Orthorhombic Ni6CuIn2Au3 from first principles

This crystal was built from Ni6CuIn5 (Pmm2; itself made from NiIn by substitution) by replacing 60% of the In by Au in an ordered pattern.

Method
The geometry is from PBEsol (VASP, 500 eV cutoff) under symmetry constraints. Values from the machine-learned potential PET-OMat-S follow a separate relaxation.

Computing times, on virtual CPUs of a shared server
Method | k-points | One run
PBEsol (VASP) | 7×6×3 | 1.9 min on 6 CPUs
r2SCAN (VASP) | 7×6×3 | 5.3 min on 8 CPUs
PET-OMat-S | n/a | under 1 s on 1 CPU
One run is the wall time to compute the 12-atom cell from scratch, at fixed geometry with those k-points, plus any analysis of its bands, orbitals and charges, which differs between methods.

The density of states is a broadened average over interpolated bands, and can be 20% or more from the value at the Fermi level itself. The properties listed below are for a state with no moment on Ni.

Structure
The crystal is orthorhombic, Pmm2 (No. 25), with a = 4.255 Å, b = 4.994 Å, c = 8.686 Å. Its sites are Ni 2g (0, 0.247, 0.250), 1b (0, 1/2, 0.992), 2g (0, 0.240, 0.751), 1a (0, 0, 0.510); Cu 1c (1/2, 0, 0.672); Au 1d (1/2, 1/2, 0.811), 1a (0, 0, 0.001), 1c (1/2, 0, 0.353); In 1d (1/2, 1/2, 0.155), 1b (0, 1/2, 0.503).

Stability
At 0 K, PET-OMat-S finds a vibration that is very soft or unstable. In PBEsol it is unstable against its elements.

Properties
Formation energy (eV/atom): PBEsol gives 0.057, PET-OMat-S gives 0.031
Volume per atom (Å³): PBEsol gives 15.38, PET-OMat-S gives 16.13
Density of states within 0.4 eV of E_F (states/eV per atom): PBEsol gives 0.80

It has no band gap in PBEsol, and the states at the Fermi level are mainly Ni d.